Relaxed structures: MnGeCl4

Sheets with different numbers of (100) layers were taken from layered MnGeCl4, stacked as in the bulk. Indices refer to the conventional cell of the ordered crystal (C2/m). Each sheet stands free in vacuum, and its atoms and in-plane lattice relaxed.

MnGeCl4 (C2/m), spin-polarized, relaxed in LDA (SIESTA):
{"group": "C2/m", "cell": {"a": 11.27, "b": 3.668, "c": 6.52, "beta": 101.37}, "sites": [["Cl", "4i", 0.124, 0.5, 0.8891], ["Cl", "4i", 0.1301, 0, 0.3534], ["Ge", "2d", 0, 0.5, 0.5], ["Mn", "2a", 0, 0, 0]]}

A sheet of MnGeCl4 (C2/m), 1 layer, spin-polarized, relaxed in r2SCAN+rVV10 (our DFT code):
6
Lattice="6.5991 0 0 0 3.7456 0 0 0 15.9125" pbc="T T F"
Cl 2.079 0 6.51
Cl 5.574 1.873 6.561
Mn 0 0 7.956
Ge 3.3 1.873 7.956
Cl 4.52 0 9.403
Cl 1.026 1.873 9.351

A sheet of MnGeCl4 (C2/m), 1 layer, spin-polarized, relaxed in rVV10 (our DFT code):
6
Lattice="6.6778 0 0 0 3.7939 0 0 0 15.9125" pbc="T T F"
Cl 2.09 0 6.492
Cl 5.649 1.897 6.547
Mn 0 0 7.956
Ge 3.339 1.897 7.956
Cl 4.587 0 9.421
Cl 1.029 1.897 9.366

A sheet of MnGeCl4 (C2/m), 1 layer, spin-polarized, relaxed in LDA (SIESTA):
6
Lattice="6.4778 0 0 0 3.6501 0 0 0 15.9125" pbc="T T F"
Cl 2.002 0 6.508
Cl 5.486 1.825 6.57
Mn 0 0 7.956
Ge 3.239 1.825 7.956
Cl 0.992 1.825 9.343
Cl 4.475 0 9.405

A sheet of MnGeCl4 (C2/m), 2 layers, spin-polarized, relaxed in r2SCAN+rVV10 (our DFT code):
12
Lattice="6.6061 0 0 0 3.7477 0 0 0 21.6514" pbc="T T F"
Cl 2.084 0 6.477
Cl 5.576 1.874 6.523
Mn 6.604 0 7.914
Ge 3.301 1.874 7.925
Cl 1.023 1.874 9.305
Cl 4.529 0 9.364
Cl 0.101 0 12.346
Cl 3.201 1.874 12.287
Ge 4.429 0 13.727
Mn 1.126 1.874 13.737
Cl 2.154 0 15.129
Cl 5.646 1.874 15.175

A sheet of MnGeCl4 (C2/m), 2 layers, spin-polarized, relaxed in rVV10 (our DFT code):
12
Lattice="6.6879 0 0 0 3.7968 0 0 0 21.6514" pbc="T T F"
Cl 2.101 0 6.481
Cl 5.657 1.898 6.531
Mn 0.001 0 7.934
Ge 3.345 1.898 7.947
Cl 1.029 1.898 9.337
Cl 4.602 0 9.403
Cl 3.224 1.898 12.248
Cl 0.109 0 12.315
Ge 4.481 0 13.704
Mn 1.137 1.898 13.717
Cl 2.169 0 15.121
Cl 5.725 1.898 15.171

A sheet of MnGeCl4 (C2/m), 2 layers, spin-polarized, relaxed in LDA (SIESTA):
12
Lattice="6.4988 0 0 0 3.6597 0 0 0 21.6514" pbc="T T F"
Cl 2.007 0 6.613
Cl 5.5 1.83 6.67
Mn 6.493 0 8.05
Ge 3.244 1.83 8.057
Cl 0.991 1.83 9.427
Cl 4.489 0 9.499
Cl 0.114 0 12.224
Cl 3.115 1.83 12.153
Ge 4.36 0 13.594
Mn 1.111 1.83 13.601
Cl 2.105 0 14.981
Cl 5.597 1.83 15.039
